Relaxed structures: W3MoS8

One point defect at a time was put into W3MoS8: S vacancy (site 1 of 4); Mo-on-W antisite (site 1 of 3). The perfect cell has 24 atoms. Its lattice was held, and the atoms relaxed.

A neutral S vacancy (site 1 of 4) in W3MoS8 (Pmm2), 24-atom cell, relaxed in PBE+D3(BJ) (GPAW):
23
Lattice="6.3058 0 0 -3.1529 0 -5.4604 0 12.1093 0" pbc="T T T"
S -1.576 1.561 -4.55
W -1.576 6.065 -4.55
W 1.576 6.063 -4.601
S -1.576 10.53 -4.551
S 1.576 10.53 -4.554
S 1.576 1.562 -4.549
S 0.028 4.505 -3.625
S 3.125 4.505 -3.625
S -0.007 7.632 -3.645
S 3.16 7.632 -3.645
Mo 0 12.099 -3.645
Mo 3.153 12.099 -3.645
S 0.001 1.561 -1.821
S 3.152 1.561 -1.821
W -0.043 6.063 -1.795
W 3.196 6.063 -1.795
S -0.003 10.53 -1.818
S 3.156 10.53 -1.818
S 1.576 4.505 -0.942
S 4.729 4.467 -0.91
S 1.576 7.632 -0.901
W 1.576 12.1 -0.905
W 4.729 12.104 -0.905

A neutral Mo-on-W antisite (site 1 of 3) in W3MoS8 (Pmm2), 24-atom cell, relaxed in PBE+D3(BJ) (GPAW):
{"group": "P-6m2", "cell": {"a": 6.306, "c": 12.109}, "sites": [["Mo", "3j", 0.0009, 0.5005, 0], ["S", "2g", 0, 0, 0.3699], ["S", "2h", "1/3", "2/3", 0.1294], ["S", "6n", 0, 0.5, 0.3698], ["S", "6n", 0.3333, 0.1666, 0.1294], ["W", "1a", 0, 0, 0], ["W", "1d", "1/3", "2/3", 0.5], ["W", "3k", 0.3334, 0.1667, 0.5]]}
